Relaxed structures: Ni7Al

One point defect at a time was put into Ni7Al: Ni vacancy (next to 12 Ni); B interstitial. The perfect cell has 32 atoms. Its lattice was held, and the atoms relaxed.

A neutral Ni vacancy (next to 12 Ni) in Ni7Al (Fm-3m), 32-atom cell, spin-polarized, relaxed in r2SCAN:
{"group": "Pm-3m", "cell": {"a": 7.008}, "sites": [["Al", "1b", 0.5, 0.5, 0.5], ["Al", "3d", 0, 0, 0.5], ["Ni", "3c", 0, 0.5, 0.5], ["Ni", "12i", 0, 0.2485, 0.2485], ["Ni", "12j", 0.2491, 0.2491, 0.5]]}

A neutral Ni vacancy (next to 12 Ni) in Ni7Al (Fm-3m), 32-atom cell, spin-polarized, relaxed in PBEsol:
{"group": "Pm-3m", "cell": {"a": 6.979}, "sites": [["Al", "1b", 0.5, 0.5, 0.5], ["Al", "3d", 0, 0, 0.5], ["Ni", "3c", 0, 0.5, 0.5], ["Ni", "12i", 0, 0.248, 0.248], ["Ni", "12j", 0.249, 0.249, 0.5]]}

A neutral B interstitial in Ni7Al (Fm-3m), 32-atom cell, spin-polarized, relaxed in r2SCAN:
{"group": "P4mm", "cell": {"a": 7.008, "c": 7.008}, "sites": [["Al", "1a", 0, 0, 0.4982], ["Al", "1b", 0.5, 0.5, 0.4821], ["Al", "2c", 0, 0.5, 0.9988], ["B", "1b", 0.5, 0.5, 0.7877], ["Ni", "1a", 0, 0, 0.9992], ["Ni", "1b", 0.5, 0.5, 0.0464], ["Ni", "2c", 0, 0.5, 0.4924], ["Ni", "4d", 0.2468, 0.2468, 0.4976], ["Ni", "4d", 0.2506, 0.2506, 0.9989], ["Ni", "4e", 0, 0.2472, 0.7492], ["Ni", "4e", 0, 0.2482, 0.2471], ["Ni", "4f", 0.2363, 0.5, 0.7419], ["Ni", "4f", 0.2417, 0.5, 0.2538]]}

A neutral B interstitial in Ni7Al (Fm-3m), 32-atom cell, spin-polarized, relaxed in PBEsol:
{"group": "P4mm", "cell": {"a": 6.979, "c": 6.979}, "sites": [["Al", "1a", 0, 0, 0.4979], ["Al", "1b", 0.5, 0.5, 0.4799], ["Al", "2c", 0, 0.5, 0.9998], ["B", "1b", 0.5, 0.5, 0.7864], ["Ni", "1a", 0, 0, 0.9986], ["Ni", "1b", 0.5, 0.5, 0.044], ["Ni", "2c", 0, 0.5, 0.4942], ["Ni", "4d", 0.2467, 0.2467, 0.497], ["Ni", "4d", 0.2509, 0.2509, 0.9995], ["Ni", "4e", 0, 0.2467, 0.7498], ["Ni", "4e", 0, 0.2478, 0.2466], ["Ni", "4f", 0.2355, 0.5, 0.7418], ["Ni", "4f", 0.241, 0.5, 0.2541]]}
